Relaxed structures: HgPBr

In HgPBr, every Br atom was replaced by Cl or I. Each began in the structure of HgPBr, and the atoms and the lattice relaxed within its symmetry.

HgPCl (Cm), held on the lattice of HgPBr, relaxed in PBE+D3(BJ) (VASP):
{"group": "Cm", "cell": {"a": 7.628, "b": 4.38, "c": 5.739, "beta": 116.72}, "sites": [["Cl", "2a", 0.0439, 0.5, 0.295], ["Hg", "2a", 0.0529, 0, 0.8254], ["P", "2a", 0.4032, 0, 0.8795]]}
